Relaxed structures: Y4AsP2

One point defect at a time was put into Y4AsP2: P vacancy; As-on-P antisite; P-on-As antisite. The perfect cell has 28 atoms. Its lattice was held, and the atoms relaxed.

Y4AsP2 (P21/m), relaxed in r2SCAN:
{"group": "P2_1/m", "cell": {"a": 3.991, "b": 13.258, "c": 6.818, "beta": 107.02}, "sites": [["As", "2e", 0.1091, 0.25, 0.2185], ["P", "4f", 0.3647, 0.0617, 0.7295], ["Y", "2a", 0, 0, 0], ["Y", "2e", 0.45, 0.25, 0.9001], ["Y", "4f", 0.2704, 0.6204, 0.5405]]}

Y4AsP2 (P21/m), relaxed in PBEsol:
{"group": "P2_1/m", "cell": {"a": 3.944, "b": 13.076, "c": 6.738, "beta": 107.02}, "sites": [["As", "2e", 0.1089, 0.25, 0.2183], ["P", "4f", 0.3642, 0.0624, 0.7286], ["Y", "2a", 0, 0, 0], ["Y", "2e", 0.4509, 0.25, 0.9022], ["Y", "4f", 0.2711, 0.6204, 0.5419]]}

A neutral P vacancy in Y4AsP2 (P21/m), 28-atom cell, relaxed in r2SCAN:
27
Lattice="-1.9955 6.5199 0 7.9818 0 0 -3.9909 0 -13.2582" pbc="T T T"
Y 0.002 0.131 -13.065
Y 3.986 0.164 -13.035
P 0.003 4.831 -12.461
Y -1.988 3.058 -11.687
Y 1.998 3.075 -11.679
As -0.003 1.477 -10.141
As 3.995 1.471 -10.125
Y -3.991 5.877 -9.963
Y -0.002 5.898 -9.938
Y -2.003 2.953 -8.251
Y 2.004 2.956 -8.247
P -0.001 4.699 -7.469
P 3.991 4.723 -7.48
Y -1.994 6.373 -6.411
Y 1.992 6.377 -6.415
P -1.996 1.688 -5.834
P 1.994 1.687 -5.83
Y 3.989 3.452 -5.06
Y 0 3.447 -5.043
As -2.001 5.065 -3.483
As 1.997 5.075 -3.474
Y 1.988 0.631 -3.285
Y 5.99 0.648 -3.284
Y 0.009 3.596 -1.566
Y 3.987 3.576 -1.595
P 1.994 1.789 -0.815
P 5.988 1.811 -0.809

A neutral P vacancy in Y4AsP2 (P21/m), 28-atom cell, relaxed in PBEsol:
27
Lattice="-1.9718 6.443 0 7.8874 0 0 -3.9437 0 -13.0756" pbc="T T T"
Y 0.012 0.134 -12.909
Y 3.929 0.158 -12.885
P 0.002 4.77 -12.269
Y -1.97 3.015 -11.52
Y 1.973 3.024 -11.509
As -0.01 1.442 -10.013
As 3.953 1.436 -9.979
Y -3.943 5.799 -9.851
Y -0.003 5.836 -9.792
Y -1.973 2.889 -8.134
Y 1.977 2.9 -8.131
P -0.001 4.629 -7.367
P 3.946 4.656 -7.398
Y -1.971 6.303 -6.353
Y 1.971 6.31 -6.366
P -1.971 1.675 -5.731
P 1.971 1.675 -5.735
Y 0.001 3.417 -4.959
Y 3.942 3.426 -4.991
As -1.975 5.013 -3.414
As 1.971 5.017 -3.407
Y 1.969 0.616 -3.242
Y 5.914 0.627 -3.234
Y 3.939 3.554 -1.57
Y 0.008 3.599 -1.497
P 1.967 1.783 -0.813
P 5.92 1.807 -0.808

A neutral As-on-P antisite in Y4AsP2 (P21/m), 28-atom cell, relaxed in r2SCAN:
28
Lattice="-1.9955 6.5199 0 7.9818 0 0 -3.9909 0 -13.2582" pbc="T T T"
As -3.989 4.693 -12.409
P -0.001 4.69 -12.431
Y -1.956 2.899 -11.638
Y 1.958 2.902 -11.638
Y 0.005 5.879 -9.964
Y -3.996 5.906 -9.913
As 0.004 1.441 -9.758
As 3.987 1.453 -9.77
Y -1.997 3.088 -8.202
Y 1.996 3.089 -8.201
P -0.001 4.845 -7.425
P 3.991 4.84 -7.404
Y 3.989 0.15 -6.814
Y 0.001 0.152 -6.819
P -1.996 1.833 -5.801
P 1.995 1.832 -5.799
Y 0 3.585 -5.024
Y 3.99 3.579 -5.01
Y 1.993 0.639 -3.344
Y 5.989 0.639 -3.35
As -1.997 5.074 -3.168
As 1.996 5.079 -3.172
Y 0.006 3.422 -1.615
Y 3.986 3.443 -1.586
P 1.996 1.675 -0.804
P 5.986 1.695 -0.814
Y -2.022 6.38 -0.24
Y 2.023 6.377 -0.247

A neutral As-on-P antisite in Y4AsP2 (P21/m), 28-atom cell, relaxed in PBEsol:
28
Lattice="-1.9718 6.443 0 7.8874 0 0 -3.9437 0 -13.0756" pbc="T T T"
P -0.001 4.628 -12.254
As -3.942 4.629 -12.229
Y -1.93 2.848 -11.484
Y 1.932 2.852 -11.484
Y 0.005 5.824 -9.829
Y -3.949 5.853 -9.775
As 0.006 1.42 -9.625
As 3.939 1.433 -9.644
Y -1.974 3.04 -8.094
Y 1.974 3.04 -8.093
P -0.001 4.78 -7.341
P 3.944 4.774 -7.316
Y 0.002 0.138 -6.692
Y 3.941 0.136 -6.686
P -1.972 1.818 -5.715
P 1.971 1.817 -5.713
Y 0 3.557 -4.961
Y 3.943 3.548 -4.945
Y 1.968 0.618 -3.3
Y 5.919 0.619 -3.306
As -1.973 5.018 -3.136
As 1.972 5.025 -3.141
Y 0.006 3.395 -1.6
Y 3.938 3.416 -1.571
P 1.973 1.663 -0.81
P 5.915 1.685 -0.821
Y 1.999 6.312 -0.215
Y 5.888 6.317 -0.204

A neutral P-on-As antisite in Y4AsP2 (P21/m), 28-atom cell, relaxed in r2SCAN:
28
Lattice="-1.9955 6.5199 0 7.9818 0 0 -3.9909 0 -13.2582" pbc="T T T"
Y 0.004 0.005 -13.228
P 0 4.746 -12.421
P -3.99 4.76 -12.43
Y -2.016 2.984 -11.649
Y 2.017 2.985 -11.648
As 0.001 1.413 -9.944
P 3.992 1.434 -9.944
Y -4.043 5.91 -9.944
Y 0.053 5.904 -9.944
Y -2.016 2.984 -8.238
Y 2.017 2.985 -8.24
P 0 4.746 -7.467
P 3.991 4.76 -7.458
Y 0.004 0.005 -6.66
Y 1.992 6.506 -6.604
P -1.995 1.762 -5.818
P 1.994 1.763 -5.815
Y -0.002 3.525 -5.043
Y 3.991 3.525 -5.037
Y 1.995 0.654 -3.313
Y 5.986 0.654 -3.316
As -1.996 5.094 -3.292
As 1.995 5.094 -3.337
Y 0.001 3.525 -1.592
Y 3.989 3.525 -1.586
P 1.996 1.762 -0.811
P 5.985 1.763 -0.814
Y -1.999 6.506 -0.025

A neutral P-on-As antisite in Y4AsP2 (P21/m), 28-atom cell, relaxed in PBEsol:
28
Lattice="-1.9718 6.443 0 7.8874 0 0 -3.9437 0 -13.0756" pbc="T T T"
Y 0.004 0.003 -13.049
P -3.943 4.699 -12.248
P 0 4.682 -12.238
Y -1.993 2.939 -11.486
Y 1.994 2.939 -11.486
As 0.001 1.394 -9.807
P 3.944 1.418 -9.807
Y -3.996 5.856 -9.807
Y 0.054 5.851 -9.807
Y -1.993 2.939 -8.127
Y 1.994 2.939 -8.127
P 0 4.682 -7.375
P 3.944 4.699 -7.365
Y 0.004 0.003 -6.564
Y 1.968 6.432 -6.522
P -1.971 1.746 -5.73
P 1.971 1.748 -5.725
Y -0.002 3.493 -4.974
Y 3.945 3.493 -4.969
Y 1.971 0.633 -3.267
Y 5.915 0.633 -3.271
As -1.973 5.035 -3.252
As 1.971 5.035 -3.286
Y 0.001 3.493 -1.569
Y 3.941 3.493 -1.564
P 1.972 1.746 -0.808
P 5.915 1.748 -0.812
Y 5.911 6.432 -0.016
